Relaxed structures from a DFT study of interstitial Cr in AlN (P63mc)

They can include metastable forms and reference structures, such as a clean host or a free molecule. Learned potentials proposed many of the starting structures, and made any amorphous part.

A periodic cell (Al78CrN78, charge +3, atomic moments summing to 2.6 μB), relaxed in r2SCAN:
157
Lattice="10.8748 2.6908 4.9791 6.2141 5.3816 -9.9581 -1.5535 8.0724 9.9581" pbc="T T T"
Al 7.911 6.359 -8.285
Cr 6.371 5.472 -6.657
N 4.744 6.262 -5.648
N 10.856 6.272 -5.563
N 7.694 6.233 -5.465
Al 9.306 7.167 -4.984
Al 12.411 7.175 -4.968
Al 4.613 4.458 -4.919
Al 6.224 7.276 -4.844
N 4.682 4.497 -3.067
N 9.315 7.166 -3.079
N 12.435 7.178 -3.063
N 7.762 9.867 -3.064
N 10.839 9.871 -3.078
N 7.786 4.466 -2.996
N 6.211 7.184 -3.007
N 15.592 7.209 -3.025
Al 15.323 9.06 -2.639
Al 3.106 3.62 -2.489
Al 10.87 6.272 -2.468
Al 13.963 6.266 -2.457
Al 6.22 8.985 -2.45
Al 9.308 8.962 -2.477
Al 12.362 8.973 -2.488
Al 6.221 3.59 -2.435
Al 4.659 6.286 -2.442
Al 7.78 6.278 -2.444
N 3.124 3.642 -0.609
N 6.217 3.587 -0.552
N 4.664 6.291 -0.563
N 7.777 6.275 -0.558
N 10.877 6.271 -0.564
N 13.981 6.274 -0.562
N 6.234 8.967 -0.569
N 9.333 8.963 -0.578
N 12.45 8.967 -0.595
N 4.639 11.625 -0.552
N 7.785 11.652 -0.572
N 10.886 11.655 -0.586
N 13.995 11.654 -0.587
N 1.583 0.91 -0.389
Al 3.273 1.883 -0.102
Al 6.212 12.46 -0.065
Al 1.557 4.5 0.012
Al 4.678 4.512 0.028
Al 7.777 4.486 0.031
Al 10.885 4.485 0.049
Al 3.098 7.161 0.022
Al 6.226 7.171 0.02
Al 9.327 7.176 0.023
Al 12.414 7.18 0.014
Al 4.65 9.791 -0.038
Al 7.789 9.853 0.02
Al 10.883 9.867 0.01
Al 13.981 9.875 -0.003
Al 9.346 12.555 0.005
Al 12.431 12.557 0.01
N 3.234 1.861 1.807
N -0.02 1.729 1.924
N 1.546 4.459 1.911
N 4.666 4.494 1.914
N 7.771 4.484 1.931
N 3.092 7.143 1.919
N 6.223 7.159 1.912
N 9.325 7.186 1.918
N 12.428 7.184 1.906
N 4.652 9.726 1.861
N 14.001 9.85 1.882
N 7.761 9.885 1.919
N 10.878 9.872 1.906
N 15.535 12.549 1.925
N 6.151 12.571 1.925
N 9.307 12.566 1.906
N 12.428 12.553 1.909
N 10.889 4.483 1.981
Al 4.634 11.434 2.343
Al 3.122 3.611 2.5
Al 6.209 3.583 2.492
Al 9.307 3.58 2.498
Al 1.542 6.263 2.513
Al 4.666 6.277 2.504
Al 7.776 6.283 2.496
Al 10.875 6.303 2.502
Al 3.075 8.912 2.509
Al 6.246 8.927 2.498
Al 9.329 8.979 2.505
Al 12.428 8.977 2.497
Al 13.972 11.646 2.489
Al 7.786 11.663 2.533
Al 10.874 11.66 2.501
Al 9.357 14.35 2.503
Al 12.436 14.339 2.513
N 4.689 11.745 4.313
N -0.001 3.603 4.416
N 3.085 3.572 4.388
N 6.181 3.578 4.387
N 9.28 3.584 4.425
N 1.55 6.287 4.416
N 4.658 6.282 4.4
N 7.762 6.303 4.393
N 10.872 6.292 4.41
N 3.115 8.993 4.407
N 6.218 8.992 4.391
N 9.327 8.974 4.404
N 12.426 8.97 4.395
N 13.963 11.635 4.384
N 7.785 11.654 4.418
N 10.874 11.661 4.401
N 12.424 14.347 4.426
Al 7.695 4.517 4.929
Al 10.791 4.524 4.912
Al 1.56 4.5 5
Al 4.637 4.484 4.982
Al 3.112 7.178 4.989
Al 6.203 7.189 4.987
Al 9.312 7.193 4.994
Al 1.549 9.858 5.018
Al 4.677 9.87 4.977
Al 7.786 9.856 5.007
Al 10.878 9.87 4.997
Al 12.425 12.544 4.993
Al 9.341 12.556 5.009
Al 13.966 15.239 4.969
Al 6.311 12.512 5.122
N 7.643 4.554 6.831
N 3.108 7.182 6.883
N 6.195 7.207 6.883
N 9.327 7.16 6.899
N 1.559 9.875 6.938
N 4.674 9.904 6.86
N 7.783 9.868 6.904
N 10.879 9.865 6.9
N 9.331 12.554 6.907
N 12.44 12.56 6.9
N 0.002 7.187 6.956
Al 1.575 6.273 7.477
Al 4.657 6.282 7.473
Al 7.736 6.331 7.475
Al 10.878 6.287 7.51
Al 0.016 8.977 7.518
Al 3.144 8.968 7.451
Al 6.221 8.989 7.482
Al 9.332 8.969 7.497
Al 7.801 11.646 7.535
Al 10.879 11.654 7.501
N 3.173 8.957 9.339
N 6.237 8.969 9.379
N 9.333 8.974 9.403
N 7.785 11.658 9.427
N 10.88 11.662 9.41
Al 9.316 7.19 9.983
Al 4.703 9.863 9.983
Al 7.778 9.862 9.991
Al 10.878 9.872 10
N 4.685 9.858 11.877
N 7.774 9.86 11.897
Al 9.313 8.953 12.459

A periodic cell (Al78CrN78, charge +3, atomic moments summing to 2.6 μB), relaxed in r2SCAN:
157
Lattice="10.8748 2.6908 4.9791 6.2141 5.3816 -9.9581 -1.5535 8.0724 9.9581" pbc="T T T"
Al 7.772 6.285 -7.447
N 10.906 6.28 -5.58
N 4.638 6.29 -5.505
N 7.786 6.291 -5.506
Al 4.654 4.484 -4.995
Al 6.211 7.179 -4.995
Al 9.387 7.212 -5.038
Al 12.449 7.178 -4.964
N 12.465 7.177 -3.067
N 9.462 7.255 -3.136
N 7.756 9.844 -3.067
N 10.89 9.887 -3.075
N 4.716 4.523 -3.012
N 7.699 4.523 -3.014
N 6.208 7.102 -3.012
N 15.548 7.177 -3.036
N 13.991 9.866 -3.046
Al 6.208 3.337 -2.685
Al 4.433 6.408 -2.686
Al 7.983 6.405 -2.686
Al 3.077 3.576 -2.458
Al 10.941 6.281 -2.483
Al 13.998 6.274 -2.471
Al 6.202 8.992 -2.457
Al 9.349 9.025 -2.486
Al 12.427 8.972 -2.492
Al 15.535 8.972 -2.467
Cr 6.209 5.385 -1.683
N 6.21 3.654 -0.664
N 7.712 6.25 -0.664
N 4.707 6.251 -0.667
N 1.546 0.898 -0.567
N 3.081 3.58 -0.571
N 10.86 6.275 -0.588
N 13.983 6.28 -0.554
N 6.204 8.995 -0.57
N 9.296 8.964 -0.594
N 12.394 8.965 -0.596
N 4.657 11.667 -0.569
N 7.758 11.672 -0.576
N 10.864 11.669 -0.583
N 13.967 11.692 -0.592
Al 13.912 9.908 -0.062
Al 3.089 1.78 0.025
Al 10.895 4.482 0.02
Al 3.081 7.186 -0.005
Al 9.333 7.189 0.001
Al 12.418 7.181 0.007
Al 4.642 9.889 0.023
Al 7.767 9.893 0.018
Al 10.852 9.876 0.002
Al 6.206 12.562 0.026
Al 9.314 12.561 0.012
Al 4.569 4.439 0.084
Al 7.854 4.436 0.089
Al 6.211 7.277 0.084
N 13.831 9.953 1.842
N 0.002 1.796 1.943
N 3.106 1.803 1.926
N 6.212 1.831 1.882
N 1.545 4.488 1.909
N 4.662 4.492 1.923
N 7.772 4.486 1.931
N 10.875 4.486 1.913
N 3.118 7.161 1.877
N 6.216 7.172 1.922
N 9.302 7.168 1.886
N 12.429 7.185 1.909
N 4.655 9.863 1.925
N 7.755 9.875 1.911
N 10.828 9.875 1.898
N 15.526 12.547 1.914
N 6.208 12.563 1.941
N 9.308 12.57 1.907
N 12.394 12.596 1.902
Al 3.09 3.599 2.507
Al 6.214 3.594 2.532
Al 9.34 3.581 2.532
Al 1.546 6.28 2.494
Al 4.654 6.286 2.522
Al 7.773 6.279 2.531
Al 10.865 6.274 2.501
Al 3.092 8.958 2.483
Al 6.217 8.98 2.507
Al 9.296 8.97 2.499
Al 12.349 8.977 2.491
Al 4.663 11.654 2.512
Al 7.768 11.668 2.507
Al 10.856 11.672 2.494
Al 13.934 11.726 2.494
Al 9.332 14.359 2.485
Al 12.422 14.377 2.502
N -0.005 3.581 4.424
N 3.111 3.615 4.39
N 6.218 3.594 4.414
N 9.323 3.589 4.423
N 1.547 6.275 4.391
N 4.66 6.287 4.4
N 7.771 6.273 4.411
N 10.863 6.278 4.398
N 3.086 8.945 4.376
N 6.23 8.955 4.388
N 9.32 8.966 4.396
N 12.431 8.967 4.382
N 7.761 11.667 4.421
N 10.873 11.661 4.393
N 13.984 11.656 4.389
N 12.438 14.357 4.399
N 4.657 11.639 4.452
Al 4.654 9.792 4.921
Al 1.551 4.491 4.988
Al 4.668 4.5 4.993
Al 7.774 4.485 5.011
Al 10.871 4.488 5.009
Al 3.094 7.159 4.989
Al 6.219 7.166 4.992
Al 9.319 7.178 4.999
Al 12.396 7.178 4.995
Al 1.551 9.855 4.986
Al 7.771 9.862 4.987
Al 10.868 9.872 4.986
Al 6.215 12.556 4.962
Al 9.329 12.563 4.981
Al 12.419 12.564 4.986
Al 13.983 15.252 5.008
N 4.652 9.704 6.822
N 3.088 7.141 6.886
N -0.004 7.176 6.889
N 6.223 7.156 6.883
N 9.324 7.183 6.894
N 1.561 9.872 6.891
N 7.755 9.879 6.889
N 10.873 9.872 6.882
N 9.306 12.569 6.887
N 12.424 12.559 6.884
Al 1.535 6.268 7.483
Al 4.664 6.284 7.477
Al 7.775 6.284 7.471
Al 10.869 6.287 7.49
Al 3.069 8.908 7.478
Al 6.244 8.919 7.472
Al -0.005 8.966 7.489
Al 9.325 8.975 7.479
Al 7.787 11.652 7.498
Al 10.873 11.66 7.474
N 3.104 8.988 9.373
N 6.207 8.995 9.363
N 9.322 8.971 9.377
N 7.785 11.653 9.383
N 10.875 11.662 9.374
Al 6.194 7.193 9.964
Al 9.313 7.183 9.967
Al 4.657 9.856 9.958
Al 7.779 9.853 9.977
Al 10.875 9.867 9.967
N 7.768 9.872 11.87
Al 9.32 8.976 12.467

A periodic cell (Al32CrN32, charge +3, net moment 3 μB), relaxed in HSE06:
65
Lattice="7.7677 2.6908 -4.9791 -1.5535 8.0724 -4.9791 7.7677 2.6908 4.9791" pbc="T T T"
N 4.716 9.905 -8.002
N 7.681 9.886 -8.019
Al 6.177 8.742 -7.611
N 4.654 6.301 -5.578
N 3.143 8.951 -5.597
N 6.244 9.05 -5.63
N 7.753 6.296 -5.533
N 9.322 8.958 -5.531
N 10.849 11.657 -5.533
Al 7.668 4.514 -5.031
Al 3.094 7.173 -4.965
Al 6.2 7.183 -4.969
Al 9.334 7.168 -4.96
Al 10.879 9.853 -4.969
Al 12.401 12.553 -4.974
Al 4.621 9.824 -4.909
Al 7.852 9.817 -4.813
Al 9.452 3.664 -3.297
N 10.988 4.543 -3.175
N 1.487 4.509 -3.065
N 4.529 4.551 -3.142
N 9.314 7.147 -3.069
N 12.433 7.147 -3.094
N 3.054 7.204 -3.069
N 6.205 7.166 -3.078
N 13.965 9.73 -3.121
N 10.877 9.856 -3.075
N 7.736 4.41 -3.045
N 4.674 9.85 -3.047
N 7.773 9.842 -2.949
Al 5.989 3.679 -2.63
Al 3.034 3.611 -2.515
Al 4.608 6.318 -2.504
Al 7.769 6.268 -2.462
Al 10.871 6.275 -2.489
Al 9.35 8.932 -2.451
Al 12.398 8.921 -2.491
Al 3.108 8.97 -2.455
Al 10.875 11.64 -2.497
Al -0.004 3.573 -2.442
Al 1.535 6.291 -2.442
Al 6.202 8.938 -2.442
Cr 7.913 2.777 -1.665
N 3.127 3.623 -0.633
N 6.295 3.561 -0.649
N 10.833 6.249 -0.596
N 4.649 6.259 -0.616
N 7.76 6.267 -0.574
N 13.926 6.27 -0.554
N 9.323 8.953 -0.56
N 9.232 3.529 -0.463
N 6.175 8.936 -0.542
N 1.567 0.906 -0.386
Al 3.236 1.87 -0.103
Al 7.747 9.771 -0.051
Al 4.664 4.496 -0.008
Al 10.831 4.462 0
Al 6.19 7.119 -0.036
Al 9.305 7.167 0.016
Al 12.353 7.194 -0.049
Al 7.772 4.567 0.163
N 10.859 4.481 1.935
N 7.768 4.462 2.028
Al 6.187 3.564 2.526
Al 9.334 3.572 2.558

A periodic cell (Al32CrN32, charge +2, net moment 2 μB), relaxed in HSE06:
65
Lattice="7.7677 2.6908 -4.9791 -1.5535 8.0724 -4.9791 7.7677 2.6908 4.9791" pbc="T T T"
Cr 6.237 10.766 -9.15
N 4.683 9.88 -8.076
N 7.743 9.897 -8.074
Al 6.211 8.904 -7.377
Al 3.118 8.972 -7.443
N 7.778 6.433 -5.605
N 9.309 8.993 -5.562
N 10.761 11.6 -5.605
N 4.72 6.272 -5.546
N 3.12 8.974 -5.546
N 6.204 9.004 -5.515
Al 7.8 4.737 -5.089
Al 12.242 12.428 -5.09
Al 3.176 7.171 -4.973
Al 9.354 7.222 -4.967
Al 10.866 9.84 -4.967
Al 4.684 4.488 -4.937
Al 6.212 7.224 -4.931
Al 4.653 9.891 -4.93
Al 7.771 9.882 -4.936
N 1.571 4.51 -3.084
N 4.66 4.502 -3.051
N 7.781 4.484 -3.097
N 10.888 4.503 -3.07
N 3.108 7.173 -3.084
N 9.34 7.165 -3.075
N 10.908 9.88 -3.075
N 13.987 9.871 -3.07
N 6.229 7.189 -3.036
N 12.455 7.176 -3.038
N 4.663 9.87 -3.018
N 7.793 9.869 -3.023
Al 0.019 3.637 -2.52
Al 3.112 3.604 -2.465
Al 1.562 6.29 -2.482
Al 4.663 6.292 -2.465
Al 7.786 6.293 -2.464
Al 10.903 6.286 -2.468
Al 3.088 8.953 -2.52
Al 6.228 8.982 -2.468
Al 9.376 8.954 -2.522
Al 12.45 8.966 -2.468
Al 6.17 3.63 -2.42
Al 9.39 3.648 -2.399
N 3.113 3.6 -0.569
N 4.667 6.292 -0.569
N 7.784 6.29 -0.566
N 10.924 6.256 -0.567
N 9.451 8.911 -0.632
N 1.524 0.891 -0.526
N 6.216 3.604 -0.546
N 9.3 3.604 -0.537
N 14.062 6.25 -0.503
N 6.22 9.022 -0.527
Al 7.968 9.767 -0.134
Al 3.12 1.813 0.024
Al 4.663 4.5 0.038
Al 7.757 4.504 0.049
Al 10.846 4.487 0.048
Al 9.374 7.144 0.007
Al 6.219 7.179 0.024
N 10.885 4.49 1.944
N 7.781 4.506 1.961
Al 6.235 3.592 2.522
Al 9.332 3.594 2.511

A periodic cell (Al32CrN32, charge +1, net moment 1 μB), relaxed in HSE06:
65
Lattice="7.7677 2.6908 -4.9791 -1.5535 8.0724 -4.9791 7.7677 2.6908 4.9791" pbc="T T T"
N 4.642 9.867 -8.047
N 7.805 9.861 -8.047
Al 6.221 8.932 -7.419
Al 3.113 8.971 -7.439
N 7.78 6.404 -5.599
N 10.787 11.612 -5.599
N 4.709 6.282 -5.548
N 3.118 8.972 -5.54
N 6.213 9.001 -5.537
N 9.326 8.984 -5.549
Al 7.778 4.694 -5.059
Al 12.266 12.469 -5.059
Al 3.167 7.174 -4.967
Al 9.352 7.209 -4.963
Al 10.876 9.848 -4.963
Al 7.775 9.879 -4.952
Al 4.676 4.493 -4.946
Al 6.218 7.223 -4.943
Al 4.661 9.887 -4.946
Cr 7.78 2.7 -4.137
N 1.577 4.498 -3.077
N 4.656 4.504 -3.055
N 7.772 4.526 -3.068
N 10.889 4.503 -3.07
N 3.122 7.173 -3.077
N 9.339 7.173 -3.071
N 10.901 9.877 -3.071
N 13.987 9.87 -3.07
N 6.229 7.198 -3.044
N 12.445 7.183 -3.045
N 4.665 9.874 -3.034
N 7.788 9.871 -3.039
Al 0.018 3.628 -2.514
Al 3.116 3.596 -2.467
Al 1.576 6.282 -2.468
Al 4.673 6.292 -2.467
Al 7.783 6.298 -2.46
Al 10.895 6.285 -2.469
Al 3.095 8.959 -2.514
Al 6.228 8.987 -2.46
Al 9.365 8.961 -2.516
Al 12.447 8.974 -2.469
Al 6.177 3.626 -2.435
Al 9.372 3.625 -2.44
N 3.118 3.598 -0.57
N 6.216 3.604 -0.553
N 9.307 3.599 -0.558
N 4.672 6.289 -0.57
N 7.785 6.293 -0.56
N 10.911 6.26 -0.569
N 9.439 8.918 -0.625
N 1.547 0.894 -0.534
N 14.016 6.276 -0.533
N 6.228 9.002 -0.535
Al 7.957 9.774 -0.082
Al 3.118 1.808 0.023
Al 4.665 4.499 0.033
Al 7.764 4.499 0.033
Al 10.85 4.483 0.036
Al 9.367 7.149 0.012
Al 6.222 7.184 0.023
N 7.778 4.502 1.945
N 10.878 4.486 1.935
Al 6.227 3.597 2.52
Al 9.328 3.593 2.52

A periodic cell (Al32CrN32), relaxed in HSE06:
65
Lattice="7.7677 2.6908 -4.9791 -1.5535 8.0724 -4.9791 7.7677 2.6908 4.9791" pbc="T T T"
N 4.551 9.814 -8.069
N 7.879 9.805 -8.07
Al 3.08 8.95 -7.425
Al 6.212 9.001 -7.429
N 7.773 6.392 -5.599
N 10.781 11.601 -5.599
N 4.698 6.272 -5.535
N 3.098 8.957 -5.518
N 6.202 8.996 -5.534
N 9.326 8.968 -5.531
Al 7.764 4.679 -5.017
Al 3.152 7.16 -4.95
Al 9.342 7.192 -4.951
Al 10.872 9.843 -4.951
Al 12.26 12.466 -5.017
Al 4.673 4.479 -4.923
Al 6.213 7.218 -4.943
Al 4.65 9.877 -4.941
Al 7.764 9.87 -4.949
Cr 7.769 2.692 -4.043
N 1.589 4.472 -3.062
N 7.76 4.609 -3.09
N 3.138 7.154 -3.062
N 9.334 7.176 -3.06
N 10.883 9.858 -3.06
N 4.67 4.481 -3.032
N 10.858 4.484 -3.047
N 6.219 7.21 -3.037
N 12.431 7.175 -3.037
N 4.646 9.871 -3.029
N 7.77 9.867 -3.034
N 13.976 9.884 -3.047
Al 0.006 3.63 -2.505
Al 3.127 3.572 -2.455
Al 9.294 3.577 -2.45
Al 1.592 6.258 -2.456
Al 4.686 6.272 -2.455
Al 10.878 6.269 -2.458
Al 3.075 8.945 -2.505
Al 9.348 8.956 -2.503
Al 12.44 8.974 -2.458
Al 6.235 3.578 -2.445
Al 7.773 6.314 -2.447
Al 6.208 8.989 -2.439
N 3.113 3.582 -0.554
N 9.293 3.587 -0.555
N 4.67 6.279 -0.554
N 10.901 6.252 -0.556
N 9.424 8.912 -0.621
N 1.534 0.887 -0.521
N 6.211 3.591 -0.549
N 7.775 6.295 -0.539
N 14.001 6.269 -0.519
N 6.214 8.994 -0.521
Al 3.096 1.79 0.049
Al 4.662 4.486 0.037
Al 7.754 4.492 0.037
Al 10.84 4.467 0.036
Al 9.359 7.147 0.029
Al 6.214 7.19 0.049
Al 7.938 9.77 -0.037
N 7.758 4.497 1.95
N 10.849 4.466 1.942
Al 6.212 3.591 2.541
Al 9.303 3.586 2.541

A periodic cell (Al32CrN32, charge +4, net moment 2 μB), relaxed in HSE06:
65
Lattice="7.7677 2.6908 -4.9791 -1.5535 8.0724 -4.9791 7.7677 2.6908 4.9791" pbc="T T T"
N 4.695 9.894 -8.02
N 7.665 9.909 -7.988
Al 6.159 8.772 -7.626
N 4.649 6.301 -5.583
N 3.145 8.949 -5.598
N 6.247 9.085 -5.64
N 7.754 6.295 -5.531
N 9.335 8.942 -5.539
N 10.836 11.651 -5.535
Al 7.658 4.515 -5.038
Al 3.092 7.172 -4.963
Al 6.194 7.164 -4.972
Al 9.344 7.153 -4.959
Al 10.885 9.846 -4.969
Al 12.394 12.551 -4.985
Al 4.611 9.814 -4.896
Al 7.876 9.738 -4.796
Al 9.44 3.662 -3.356
N 10.974 4.535 -3.171
N 1.49 4.51 -3.066
N 4.544 4.541 -3.138
N 9.315 7.148 -3.071
N 12.438 7.144 -3.103
N 3.055 7.199 -3.07
N 6.207 7.171 -3.088
N 13.967 9.747 -3.115
N 10.875 9.85 -3.078
N 7.747 4.394 -3.018
N 4.667 9.848 -3.043
N 7.771 9.849 -2.956
Al 6.009 3.65 -2.653
Al 3.039 3.616 -2.515
Al 4.612 6.313 -2.509
Al 7.768 6.276 -2.468
Al 10.871 6.271 -2.494
Al 12.4 8.923 -2.496
Al 3.097 8.963 -2.459
Al 10.873 11.629 -2.497
Al -0.003 3.587 -2.44
Al 1.54 6.288 -2.446
Al 6.194 8.938 -2.443
Al 9.357 8.929 -2.447
Cr 7.976 2.812 -1.556
N 6.334 3.54 -0.663
N 3.136 3.616 -0.637
N 10.827 6.246 -0.596
N 4.656 6.259 -0.62
N 7.755 6.287 -0.582
N 13.923 6.271 -0.555
N 9.317 8.957 -0.556
N 9.204 3.51 -0.488
N 6.171 8.942 -0.545
N 1.561 0.906 -0.387
Al 3.246 1.87 -0.102
Al 7.741 9.766 -0.059
Al 4.65 4.505 -0.012
Al 10.879 4.493 0.039
Al 6.183 7.135 -0.033
Al 9.305 7.175 0.019
Al 12.353 7.198 -0.046
Al 7.715 4.63 0.176
N 10.85 4.477 1.939
N 7.772 4.462 2.016
Al 6.183 3.56 2.526
Al 9.332 3.574 2.572

A periodic cell (Al32CrN32, charge -2), relaxed in HSE06:
65
Lattice="7.7677 2.6908 -4.9791 -1.5535 8.0724 -4.9791 7.7677 2.6908 4.9791" pbc="T T T"
Cr 6.806 10.286 -8.495
N 4.635 9.861 -8.01
Al 3.108 8.97 -7.435
Al 6.095 8.777 -7.181
N 7.756 6.228 -5.502
N 4.655 6.296 -5.507
N 3.085 8.991 -5.526
N 9.304 8.987 -5.534
N 10.85 11.723 -5.549
N 6.124 8.894 -5.326
Al 7.711 9.923 -5.094
Al 3.105 7.196 -4.961
Al 9.314 7.156 -5.012
Al 10.883 9.92 -5.014
Al 12.415 12.642 -4.961
Al 7.767 4.381 -4.93
Al 4.606 4.52 -4.915
Al 6.213 7.091 -4.869
Al 4.601 9.903 -4.916
N 0.266 6.249 -3.915
N 9.297 7.159 -3.128
N 4.592 9.918 -3.056
N 7.755 9.881 -3.072
N 10.916 9.917 -3.147
N 4.691 4.493 -3.01
N 7.788 4.505 -3.023
N 10.892 4.585 -3.009
N 3.084 7.188 -3.046
N 6.203 7.154 -3.008
N 12.375 7.202 -3.044
N 13.925 9.766 -2.964
N 1.612 4.386 -2.906
Al 9.382 8.965 -2.698
Al 6.146 8.986 -2.58
Al 1.413 6.326 -2.511
Al 3.069 8.996 -2.456
Al 0 3.572 -2.409
Al 3.158 3.573 -2.405
Al 6.263 3.581 -2.415
Al 4.646 6.288 -2.423
Al 7.773 6.295 -2.434
Al 10.833 6.348 -2.405
Al 12.37 8.952 -2.431
Al 9.405 3.7 -2.239
N 9.553 8.961 -0.891
N 1.589 0.92 -0.686
N 6.128 9.051 -0.705
N 13.89 6.346 -0.586
Al 7.914 9.772 -0.553
N 3.14 3.59 -0.525
N 6.214 3.624 -0.523
N 4.686 6.334 -0.54
N 7.749 6.356 -0.535
N 10.808 6.367 -0.505
N 9.325 3.734 -0.359
Al 4.651 4.539 0.05
Al 3.072 1.795 0.065
Al 7.733 4.586 0.074
Al 10.897 4.599 0.088
Al 6.263 7.336 0.113
Al 9.187 7.406 0.177
N 7.711 4.496 1.946
N 10.924 4.503 1.951
Al 9.319 3.644 2.404
Al 6.155 3.626 2.526

A periodic cell (Al32CrN32, charge -4), relaxed in HSE06:
65
Lattice="7.7677 2.6908 -4.9791 -1.5535 8.0724 -4.9791 7.7677 2.6908 4.9791" pbc="T T T"
Cr 6.177 10.387 -8.3
N 4.388 10.116 -7.711
Al 3.05 8.998 -7.421
Al 6.442 8.537 -7.289
N 7.881 9.762 -7.194
N 10.914 11.704 -5.593
N 7.839 6.167 -5.477
N 4.589 6.259 -5.524
N 3.054 8.946 -5.534
N 6.168 8.826 -5.39
N 9.531 8.877 -5.427
Al 7.841 9.861 -5.258
Al 12.64 12.579 -5.157
Al 4.627 9.9 -5.149
Al 4.649 4.485 -4.956
Al 6.227 7.009 -4.969
Al 7.822 4.185 -4.882
Al 9.349 7.116 -4.902
Al 3.055 7.182 -4.948
Al 10.961 9.933 -4.912
N 7.846 9.873 -3.299
N 4.595 9.914 -3.235
N 10.869 4.516 -3.077
N 6.212 7.101 -3.143
N 3.108 7.203 -3.05
N 12.328 7.177 -3.077
N 1.565 4.454 -3.024
N 4.582 4.606 -3.049
N 9.299 7.171 -3.015
N 10.903 9.9 -3.023
N 7.683 4.549 -2.904
Al 6.224 8.978 -2.906
N 14.04 9.515 -2.884
Al 3.133 3.57 -2.467
Al 3.123 9.01 -2.518
Al 9.299 8.996 -2.516
Al 0.094 3.403 -2.373
Al 9.362 3.59 -2.438
Al 7.723 6.318 -2.403
Al 10.836 6.281 -2.445
Al 4.679 6.372 -2.424
Al 12.391 8.91 -2.415
Al 6.085 3.777 -2.323
Al 1.671 6.215 -2.332
N 6.227 8.941 -1.116
N 1.645 1.003 -0.88
N 13.888 6.356 -0.738
N 3.15 3.585 -0.57
N 10.844 6.331 -0.56
N 9.283 9.016 -0.597
N 6.181 3.716 -0.463
N 9.341 3.73 -0.53
N 4.73 6.376 -0.526
N 7.738 6.399 -0.514
Al 7.556 9.973 -0.181
Al 3.072 1.777 -0.018
Al 10.923 4.536 -0.015
Al 4.631 4.583 0.05
Al 7.767 4.59 -0.013
Al 9.281 7.249 0.047
Al 6.245 7.501 0.145
N 7.781 4.422 1.84
N 10.891 4.521 1.834
Al 9.354 3.564 2.285
Al 6.179 3.612 2.386

A periodic cell (Al32CrN32, charge +6), relaxed in HSE06:
65
Lattice="7.7677 2.6908 -4.9791 -1.5535 8.0724 -4.9791 7.7677 2.6908 4.9791" pbc="T T T"
Cr 6.179 10.542 -8.796
N 4.844 9.894 -8.024
N 7.53 9.896 -8.029
Al 6.194 8.718 -7.147
Al 12.295 12.528 -5.744
N 7.746 6.358 -5.575
N 10.77 11.614 -5.622
N 4.674 6.258 -5.541
N 3.107 8.97 -5.534
N 9.282 8.986 -5.545
N 6.187 8.975 -5.34
Al 7.763 4.608 -5.201
Al 3.118 7.141 -4.981
Al 9.321 7.176 -4.981
Al 10.873 9.872 -4.976
Al 4.636 4.475 -4.943
Al 6.182 7.112 -4.892
Al 4.594 9.882 -4.87
Al 7.792 9.876 -4.874
N 7.74 4.233 -3.182
N 1.53 4.492 -3.084
N 4.626 4.499 -3.053
N 10.83 4.486 -3.09
N 3.058 7.144 -3.098
N 9.318 7.117 -3.095
N 12.4 7.18 -3.055
N 10.915 9.884 -3.087
N 6.195 7.133 -3.019
N 13.969 9.84 -3.039
N 4.604 9.864 -2.874
N 7.802 9.861 -2.884
Al 6.203 8.924 -2.638
Al 0.005 3.618 -2.496
Al 3.083 3.601 -2.463
Al 10.883 6.271 -2.46
Al 2.966 8.888 -2.544
Al 9.453 8.882 -2.548
Al 12.42 8.942 -2.451
Al 1.62 6.205 -2.442
Al 4.611 6.282 -2.446
Al 7.77 6.378 -2.436
Al 10.775 11.595 -2.426
Al 6.074 3.733 -2.313
Al 9.39 3.725 -2.316
Al 7.881 9.837 -0.751
N 9.401 8.907 -0.654
N 1.504 0.891 -0.573
N 3.087 3.589 -0.582
N 4.653 6.303 -0.568
N 7.746 6.277 -0.583
N 10.883 6.256 -0.574
N 6.188 3.586 -0.492
N 9.291 3.587 -0.492
N 14.023 6.264 -0.541
N 6.203 9.084 -0.475
Al 3.083 1.814 0.007
Al 4.594 4.519 0.043
Al 10.886 4.506 0.045
Al 9.337 7.154 0.004
Al 7.739 4.514 0.059
Al 6.187 7.181 0.054
N 7.758 4.514 1.944
N 10.898 4.499 1.929
Al 6.192 3.682 2.447
Al 9.321 3.674 2.437

A periodic cell (Al32CrN32, charge -3, net moment 3 μB), relaxed in HSE06:
65
Lattice="7.7677 2.6908 -4.9791 -1.5535 8.0724 -4.9791 7.7677 2.6908 4.9791" pbc="T T T"
Cr 6.809 10.406 -8.225
N 4.66 9.832 -8.013
Al 3.112 8.966 -7.443
Al 6.123 8.7 -7.181
N 7.77 6.217 -5.496
N 4.61 6.272 -5.503
N 3.082 8.992 -5.545
N 9.326 8.972 -5.543
N 10.871 11.718 -5.548
N 6.088 8.842 -5.311
Al 7.704 9.921 -5.215
Al 3.07 7.203 -4.955
Al 9.319 7.178 -4.998
Al 10.878 9.901 -5.002
Al 12.501 12.604 -4.987
Al 7.824 4.358 -4.934
Al 4.621 4.507 -4.908
Al 6.197 7.048 -4.886
Al 4.598 9.891 -4.934
N -0.058 6.088 -3.823
N 7.747 9.894 -3.176
N 3.079 7.19 -3.056
N 9.297 7.178 -3.098
N 4.61 9.922 -3.085
N 10.879 9.897 -3.113
N 4.691 4.49 -3.01
N 7.83 4.456 -2.976
N 10.994 4.671 -3.031
N 6.214 7.095 -3.042
N 12.396 7.205 -3.043
N 1.61 4.414 -2.933
N 13.888 9.694 -2.92
Al 6.177 8.957 -2.678
Al 9.309 8.996 -2.633
Al 1.302 6.417 -2.533
Al 3.113 8.995 -2.46
Al 0.014 3.565 -2.413
Al 3.143 3.591 -2.405
Al 6.237 3.582 -2.416
Al 4.643 6.295 -2.407
Al 7.776 6.272 -2.43
Al 10.856 6.393 -2.407
Al 12.336 8.932 -2.417
Al 9.61 3.763 -2.243
N 1.611 0.99 -0.785
N 6.104 8.977 -0.85
N 9.416 9.021 -0.79
N 13.923 6.334 -0.576
N 3.145 3.605 -0.526
N 6.214 3.615 -0.534
N 4.7 6.339 -0.523
N 7.758 6.342 -0.547
N 10.818 6.384 -0.513
N 9.361 3.774 -0.377
Al 7.764 9.866 -0.357
Al 3.08 1.8 0.046
Al 7.744 4.579 0.046
Al 4.662 4.551 0.052
Al 10.935 4.612 0.089
Al 6.35 7.397 0.163
Al 9.175 7.384 0.169
N 7.717 4.498 1.915
N 10.949 4.523 1.934
Al 9.333 3.632 2.334
Al 6.178 3.62 2.518
